BaCa2Pb (Cmcm)

BaCa2Pb was derived from BaCa2Sn (Cmcm) by replacing Sn by Pb.

r2SCAN: meta-GGA DFT (our DFT code), gave the structure
HSE06: hybrid DFT (our DFT code), relaxed for itself
PBEsol: plane-wave DFT (our DFT code), relaxed for itself
MACE-MPA-0: machine-learned potential, relaxed for itself

Computing times, on virtual CPUs of a shared AMD EPYC server
Method | k-points | One run
r2SCAN (our DFT code) | 8×8×4 | 1.8 min on 1 CPU
PBEsol (our DFT code) | 8×8×4 | 71 s on 1 CPU
SCAN (VASP) | 8×8×4 | not given
r2SCAN-L (VASP) | 8×8×4 | not given
HSE06 (our DFT code) | 7×7×3 | 36 s on 8 CPUs
MACE-MPA-0 | n/a | under 1 s on 1 CPU
One run is the wall time to compute the 8-atom cell from scratch, at fixed geometry with those k-points, plus any analysis of its bands, orbitals and charges, which differs between methods.

HSE06 tends to make a metal's bands too wide and its moments too large, so a GGA is often nearer to measurement. The density of states is a broadened average over interpolated bands, and can be 20% or more from the value at the Fermi level itself.

data_BaCa2Pb
_symmetry_space_group_name_H-M 'Cmcm'
_symmetry_Int_Tables_number 63
_cell_length_a 5.23
_cell_length_b 13.646
_cell_length_c 9.116
_cell_angle_alpha 90
_cell_angle_beta 90
_cell_angle_gamma 90
loop_
_atom_site_label
_atom_site_fract_x
_atom_site_fract_y
_atom_site_fract_z
Ca1 0 0.6528 0.0526
Pb1 0 0.2191 0.25
Ba1 0 0.0567 0.75

Property | Method and value
Formation energy (eV/atom) | r2SCAN gives −0.524, HSE06 gives −0.481, PBEsol gives −0.421, MACE-MPA-0 gives −0.401
Volume per atom (Å³) | r2SCAN gives 40.66, HSE06 gives 41.45, PBEsol gives 38.98, MACE-MPA-0 gives 40.90
Bulk modulus (GPa) | r2SCAN gives 21, HSE06 gives 22, PBEsol gives 22, MACE-MPA-0 gives 23
Density of states at E_F (states/eV per atom) | r2SCAN gives 0.35, HSE06 gives 0.24, PBEsol gives 0.61
Shear modulus (GPa) | r2SCAN gives 12, HSE06 gives 14, PBEsol gives 12, MACE-MPA-0 gives 13
Debye temperature from elasticity (K) | r2SCAN gives 161, HSE06 gives 173, PBEsol gives 158, MACE-MPA-0 gives 164

It has no band gap in r2SCAN. It has none in HSE06 either.

At 0 K, PBEsol finds no imaginary vibration at the zone centre.